Relaxed structures: ZrTiSn

Films of ZrTiSn with (100) faces were cut to different thicknesses. Each has the bulk's composition, and bare surfaces. Indices refer to the conventional cell of the ordered crystal (I4/mmm). The in-plane lattice was held at the bulk's, and all atoms relaxed.

The (100) surface of ZrTiSn (I4/mmm), 4.0 Å film, spin-polarized, relaxed in PBEsol:
12
Lattice="15.572 0 0 0 3.9549 0 0 0 14.9775" pbc="T T F"
Sn 2.139 1.977 6.048
Sn 13.433 1.977 6.048
Ti 0 0 6.207
Zr 5.04 1.977 6.942
Zr 10.532 1.977 6.942
Ti 7.786 0 7.036
Ti 0 1.977 7.941
Zr 2.746 0 8.035
Zr 12.826 0 8.035
Ti 7.786 1.977 8.771
Sn 5.647 0 8.929
Sn 9.925 0 8.929

The (100) surface of ZrTiSn (I4/mmm), 4.0 Å film, spin-polarized, relaxed in r2SCAN (doubtful):
12
Lattice="15.5286 0 0 0 4.0414 0 0 0 14.9775" pbc="T T F"
Sn 2.184 2.021 6.098
Sn 13.345 2.021 6.098
Ti 0 0 6.281
Zr 5.111 2.021 6.845
Zr 10.417 2.021 6.845
Ti 7.764 0 6.989
Ti 0 2.021 7.988
Zr 2.653 0 8.132
Zr 12.876 0 8.132
Ti 7.764 2.021 8.697
Sn 5.581 0 8.88
Sn 9.948 0 8.88

The (100) surface of ZrTiSn (I4/mmm), 5.9 Å film, spin-polarized, relaxed in PBEsol:
18
Lattice="15.572 0 0 0 3.9549 0 0 0 16.955" pbc="T T F"
Sn 2.086 1.977 6.357
Sn 13.486 1.977 6.357
Ti 7.786 0 6.502
Ti 0 0 6.613
Zr 5.062 1.977 6.586
Zr 10.51 1.977 6.586
Zr 2.797 0 8.477
Sn 5.759 0 8.477
Sn 9.813 0 8.477
Zr 12.775 0 8.477
Ti 0 1.977 8.477
Ti 7.786 1.977 8.477
Ti 0 0 10.342
Zr 5.062 1.977 10.369
Zr 10.51 1.977 10.369
Ti 7.786 0 10.453
Sn 2.086 1.977 10.598
Sn 13.486 1.977 10.598

The (100) surface of ZrTiSn (I4/mmm), 7.9 Å film, spin-polarized, relaxed in PBEsol:
24
Lattice="15.572 0 0 0 3.9549 0 0 0 18.9324" pbc="T T F"
Sn 2.126 1.977 6.21
Sn 13.446 1.977 6.21
Ti 0 0 6.422
Ti 7.786 0 6.677
Zr 5.129 1.977 6.704
Zr 10.443 1.977 6.704
Ti 0 1.977 8.225
Zr 2.82 0 8.326
Zr 12.752 0 8.326
Ti 7.786 1.977 8.6
Sn 5.758 0 8.655
Sn 9.814 0 8.655
Ti 0 0 10.333
Sn 2.028 1.977 10.277
Sn 13.544 1.977 10.277
Zr 4.966 1.977 10.606
Zr 10.606 1.977 10.606
Ti 7.786 0 10.708
Zr 2.657 0 12.228
Zr 12.915 0 12.228
Ti 0 1.977 12.255
Ti 7.786 1.977 12.511
Sn 5.66 0 12.723
Sn 9.912 0 12.723
